Relaxed structures: Mg2ZrNi9

In Mg2ZrNi9, one Zr atom in 4 was replaced by Ti, Hf or Ta. All runs used one cell of 48 atoms, in which the atoms and the lattice relaxed.

Mg2ZrNi9 (R-3m), spin-polarized, relaxed in PBEsol:
{"group": "R-3m", "cell": {"a": 4.709, "c": 23.358}, "sites": [["Mg", "6c", 0, 0, 0.1431], ["Ni", "3b", 0, 0, 0.5], ["Ni", "6c", 0, 0, 0.3338], ["Ni", "18h", 0.0021, 0.501, 0.9163], ["Zr", "3a", 0, 0, 0]]}

Ti substituting for Zr in Mg2ZrNi9 (R-3m), 1 in 4, spin-polarized, relaxed in PBEsol:
{"group": "R-3m", "cell": {"a": 9.389, "c": 23.372}, "sites": [["Mg", "6c", 0, 0, 0.1429], ["Mg", "18h", 0.0001, 0.5, 0.1428], ["Ni", "3b", 0, 0, 0.5], ["Ni", "6c", 0, 0, 0.3338], ["Ni", "9d", 0, 0.5, 0.5], ["Ni", "18h", 0.0079, 0.504, 0.6662], ["Ni", "18h", 0.0831, 0.1663, 0.7498], ["Ni", "18h", 0.0841, 0.1681, 0.5834], ["Ni", "36i", 0.0011, 0.25, 0.0841], ["Ti", "3a", 0, 0, 0], ["Zr", "9e", 0, 0.5, 0]]}

Hf substituting for Zr in Mg2ZrNi9 (R-3m), 1 in 4, spin-polarized, relaxed in PBEsol:
{"group": "R-3m", "cell": {"a": 9.413, "c": 23.363}, "sites": [["Hf", "3a", 0, 0, 0], ["Mg", "6c", 0, 0, 0.1432], ["Mg", "18h", 0, 0.5, 0.857], ["Ni", "3b", 0, 0, 0.5], ["Ni", "6c", 0, 0, 0.3338], ["Ni", "9d", 0, 0.5, 0.5], ["Ni", "18h", 0.001, 0.5005, 0.6662], ["Ni", "18h", 0.0829, 0.1657, 0.7503], ["Ni", "18h", 0.0839, 0.1678, 0.583], ["Ni", "36i", 0.001, 0.25, 0.0837], ["Zr", "9e", 0, 0.5, 0]]}

Ta substituting for Zr in Mg2ZrNi9 (R-3m), 1 in 4, spin-polarized, relaxed in PBEsol:
{"group": "R-3m", "cell": {"a": 9.388, "c": 23.37}, "sites": [["Mg", "6c", 0, 0, 0.1431], ["Mg", "18h", 0.0001, 0.5001, 0.1428], ["Ni", "3b", 0, 0, 0.5], ["Ni", "6c", 0, 0, 0.3338], ["Ni", "9d", 0, 0.5, 0.5], ["Ni", "18h", 0.0073, 0.5037, 0.6662], ["Ni", "18h", 0.0831, 0.1662, 0.7498], ["Ni", "18h", 0.084, 0.168, 0.5833], ["Ni", "36i", 0.0011, 0.2488, 0.084], ["Ta", "3a", 0, 0, 0], ["Zr", "9e", 0, 0.5, 0]]}
